Relaxed structures: NiAl3

One point defect at a time was put into NiAl3: Al vacancy (next to 8 Al and 4 Ni); Al vacancy (next to 10 Al and 2 Ni). The perfect cell has 32 atoms. Its lattice was held, and the atoms relaxed.

NiAl3 (Cmmm), relaxed in PBEsol:
{"group": "Cmmm", "cell": {"a": 5.2, "b": 7.51, "c": 2.847}, "sites": [["Al", "2d", 0, 0, 0.5], ["Al", "4e", 0.25, 0.25, 0], ["Ni", "2c", 0, 0.5, 0.5]]}

A neutral Al vacancy (next to 8 Al and 4 Ni) in NiAl3 (Cmmm), 32-atom cell, relaxed in PBEsol:
{"group": "C2/m", "cell": {"a": 10.401, "b": 11.387, "c": 9.134, "beta": 124.7}, "sites": [["Al", "2b", 0, 0.5, 0], ["Al", "2c", 0, 0, 0.5], ["Al", "2d", 0, 0.5, 0.5], ["Al", "4e", 0.25, 0.25, 0], ["Al", "4f", 0.25, 0.25, 0.5], ["Al", "4g", 0, 0.2578, 0], ["Al", "4h", 0, 0.2641, 0.5], ["Al", "4i", 0.0836, 0, 0.9111], ["Al", "4i", 0.2402, 0, 0.4906], ["Al", "8j", 0.2361, 0.1162, 0.2323], ["Al", "8j", 0.2412, 0.122, 0.7523], ["Ni", "8j", 0.0055, 0.1674, 0.263], ["Ni", "8j", 0.0191, 0.3869, 0.2668]]}

A neutral Al vacancy (next to 10 Al and 2 Ni) in NiAl3 (Cmmm), 32-atom cell, relaxed in PBEsol:
{"group": "Fmmm", "cell": {"a": 10.401, "b": 11.387, "c": 15.019}, "sites": [["Al", "4a", 0, 0, 0], ["Al", "8d", 0.25, 0, 0.25], ["Al", "8f", 0.25, 0.25, 0.25], ["Al", "8h", 0, 0.2474, 0], ["Al", "32p", 0.1241, 0.1255, 0.1272], ["Al", "32p", 0.1258, 0.12, 0.3838], ["Ni", "8c", 0, 0.25, 0.25], ["Ni", "8e", 0.25, 0.25, 0], ["Ni", "8g", 0.2356, 0, 0], ["Ni", "8i", 0, 0, 0.2631]]}
